Relaxed structures: CsRbLi2Br4

In CsRbLi2Br4, a fraction x of the Br atoms was replaced by Cl. Every composition used one cell of 8 atoms with 4 of these sites, and the atoms and the lattice relaxed.

CsRbLi2Br4 (Amm2), relaxed in MS1 (VASP):
{"group": "Amm2", "cell": {"a": 7.832, "b": 4.417, "c": 15.738}, "sites": [["Br", "2a", 0, 0, 0.3154], ["Br", "2b", 0.5, 0, 0.9477], ["Br", "4c", 0.2566, 0, 0.6381], ["Cs", "2a", 0, 0, 0.0011], ["Li", "2a", 0, 0, 0.7301], ["Li", "2b", 0.5, 0, 0.5362], ["Rb", "2b", 0.5, 0, 0.2679]]}

CsRbLi2Br3Cl (Amm2), relaxed in PBEsol (our DFT code):
{"group": "Amm2", "cell": {"a": 7.643, "b": 4.249, "c": 15.218}, "sites": [["Br", "2b", 0.5, 0, 0.9408], ["Br", "4c", 0.2526, 0, 0.6383], ["Cl", "2a", 0, 0, 0.319], ["Cs", "2a", 0, 0, 0.9987], ["Li", "2a", 0, 0, 0.7441], ["Li", "2b", 0.5, 0, 0.5324], ["Rb", "2b", 0.5, 0, 0.2629]]}

CsRbLi2Br3Cl (Amm2), relaxed in r2SCAN (our DFT code):
{"group": "Amm2", "cell": {"a": 7.731, "b": 4.288, "c": 15.436}, "sites": [["Br", "2b", 0.5, 0, 0.9421], ["Br", "4c", 0.2532, 0, 0.6387], ["Cl", "2a", 0, 0, 0.3171], ["Cs", "2a", 0, 0, 0.9975], ["Li", "2a", 0, 0, 0.7423], ["Li", "2b", 0.5, 0, 0.534], ["Rb", "2b", 0.5, 0, 0.2641]]}

CsRbLi2Br2Cl2 (Amm2), relaxed in PBEsol (our DFT code):
{"group": "Amm2", "cell": {"a": 7.648, "b": 4.153, "c": 15.053}, "sites": [["Br", "4c", 0.2561, 0, 0.6379], ["Cl", "2a", 0, 0, 0.3193], ["Cl", "2b", 0.5, 0, 0.9434], ["Cs", "2a", 0, 0, 0.9993], ["Li", "2a", 0, 0, 0.7411], ["Li", "2b", 0.5, 0, 0.5261], ["Rb", "2b", 0.5, 0, 0.2694]]}

CsRbLi2Br2Cl2 (Amm2), relaxed in r2SCAN (our DFT code):
{"group": "Amm2", "cell": {"a": 7.723, "b": 4.19, "c": 15.271}, "sites": [["Br", "4c", 0.2564, 0, 0.6382], ["Cl", "2a", 0, 0, 0.3172], ["Cl", "2b", 0.5, 0, 0.9449], ["Cs", "2a", 0, 0, 0.9978], ["Li", "2a", 0, 0, 0.7395], ["Li", "2b", 0.5, 0, 0.528], ["Rb", "2b", 0.5, 0, 0.2706]]}

CsRbLi2Br2Cl2 (Amm2), relaxed in MS1 (VASP):
{"group": "Amm2", "cell": {"a": 7.794, "b": 4.223, "c": 15.327}, "sites": [["Br", "4c", 0.2566, 0, 0.6383], ["Cl", "2a", 0, 0, 0.3161], ["Cl", "2b", 0.5, 0, 0.9466], ["Cs", "2a", 0, 0, 0.9982], ["Li", "2a", 0, 0, 0.7394], ["Li", "2b", 0.5, 0, 0.5267], ["Rb", "2b", 0.5, 0, 0.2708]]}

CsRbLi2BrCl3 (Cm), relaxed in PBEsol (our DFT code):
{"group": "Cm", "cell": {"a": 14.78, "b": 4.144, "c": 7.495, "beta": 90.35}, "sites": [["Br", "2a", 0.1432, 0.5, 0.2601], ["Cl", "2a", 0.1332, 0.5, 0.748], ["Cl", "2a", 0.3174, 0, 0.9677], ["Cl", "2a", 0.4453, 0.5, 0.5052], ["Cs", "2a", 0.001, 0, 0.9971], ["Li", "2a", 0.0298, 0.5, 0.5096], ["Li", "2a", 0.2372, 0.5, 0.9846], ["Rb", "2a", 0.2671, 0, 0.5278]]}

CsRbLi2BrCl3 (Cm), relaxed in r2SCAN (our DFT code):
{"group": "Cm", "cell": {"a": 14.99, "b": 4.177, "c": 7.57, "beta": 90.11}, "sites": [["Br", "2a", 0.1437, 0.5, 0.2602], ["Cl", "2a", 0.1334, 0.5, 0.7477], ["Cl", "2a", 0.3154, 0, 0.9681], ["Cl", "2a", 0.4468, 0.5, 0.505], ["Cs", "2a", 0.4995, 0.5, 0.999], ["Li", "2a", 0.0317, 0.5, 0.5101], ["Li", "2a", 0.2356, 0.5, 0.9838], ["Rb", "2a", 0.2683, 0, 0.5262]]}

CsRbLi2Cl4 (Amm2), relaxed in PBEsol (our DFT code):
{"group": "Amm2", "cell": {"a": 7.219, "b": 4.139, "c": 14.631}, "sites": [["Cl", "2a", 0, 0, 0.316], ["Cl", "2b", 0.5, 0, 0.9466], ["Cl", "4c", 0.2562, 0, 0.638], ["Cs", "2a", 0, 0, 0.0024], ["Li", "2a", 0, 0, 0.7348], ["Li", "2b", 0.5, 0, 0.533], ["Rb", "2b", 0.5, 0, 0.2656]]}

CsRbLi2Cl4 (Amm2), relaxed in r2SCAN (our DFT code):
{"group": "Amm2", "cell": {"a": 7.293, "b": 4.166, "c": 14.846}, "sites": [["Cl", "2a", 0, 0, 0.3139], ["Cl", "2b", 0.5, 0, 0.948], ["Cl", "4c", 0.2566, 0, 0.6383], ["Cs", "2a", 0, 0, 0.0011], ["Li", "2a", 0, 0, 0.7332], ["Li", "2b", 0.5, 0, 0.5349], ["Rb", "2b", 0.5, 0, 0.2668]]}

CsRbLi2Cl4 (Amm2), relaxed in MS1 (VASP):
{"group": "Amm2", "cell": {"a": 7.338, "b": 4.198, "c": 14.931}, "sites": [["Cl", "2a", 0, 0, 0.3118], ["Cl", "2b", 0.5, 0, 0.9502], ["Cl", "4c", 0.2557, 0, 0.638], ["Cs", "2a", 0, 0, 0.9998], ["Li", "2a", 0, 0, 0.733], ["Li", "2b", 0.5, 0, 0.5368], ["Rb", "2b", 0.5, 0, 0.267]]}
